Relaxed structures: Na3Sb

Films of Na3Sb were cut with (0001), (10-10) or (10-11) faces. Each has the bulk's composition, and bare surfaces. The in-plane lattice was held at the bulk's, and all atoms relaxed.

The (10-10) surface of Na3Sb (P63/mmc), 9.2 Å film, relaxed in PBEsol (VASP):
16
Lattice="5.3062 0 0 0 9.4337 0 0 0 20.6616" pbc="T T F"
Na 0 5.197 6.557
Na 0 8.954 6.557
Sb 0 2.358 6.922
Na 2.653 7.075 7.937
Na 2.653 2.358 8.064
Sb 0 7.075 9.232
Na 0 0.789 9.649
Na 0 3.928 9.649
Na 2.653 5.506 11.013
Na 2.653 8.645 11.013
Sb 2.653 2.358 11.429
Na 0 7.075 12.598
Na 0 2.358 12.724
Sb 2.653 7.075 13.74
Na 2.653 0.48 14.105
Na 2.653 4.237 14.105

The (10-11) surface of Na3Sb (P63/mmc), 8.3 Å film, relaxed in PBEsol (VASP):
16
Lattice="5.3062 0 0 -2.6531 10.4934 0 0 0 20.5767" pbc="T T F"
Na 2.653 9.636 5.94
Na 0 5.901 7.066
Na 2.653 1.807 7.271
Sb 0 9.173 7.363
Na 2.653 7.814 8.442
Sb 2.653 4.666 8.578
Na 0 2.988 9.287
Na 0 10.354 10.244
Na 0 6.176 10.333
Na 2.653 3.049 11.29
Sb 0 1.371 11.999
Na 2.653 8.717 12.135
Sb 0 7.358 13.214
Na 0 4.23 13.305
Na 2.653 0.136 13.511
Na 2.653 6.894 14.636
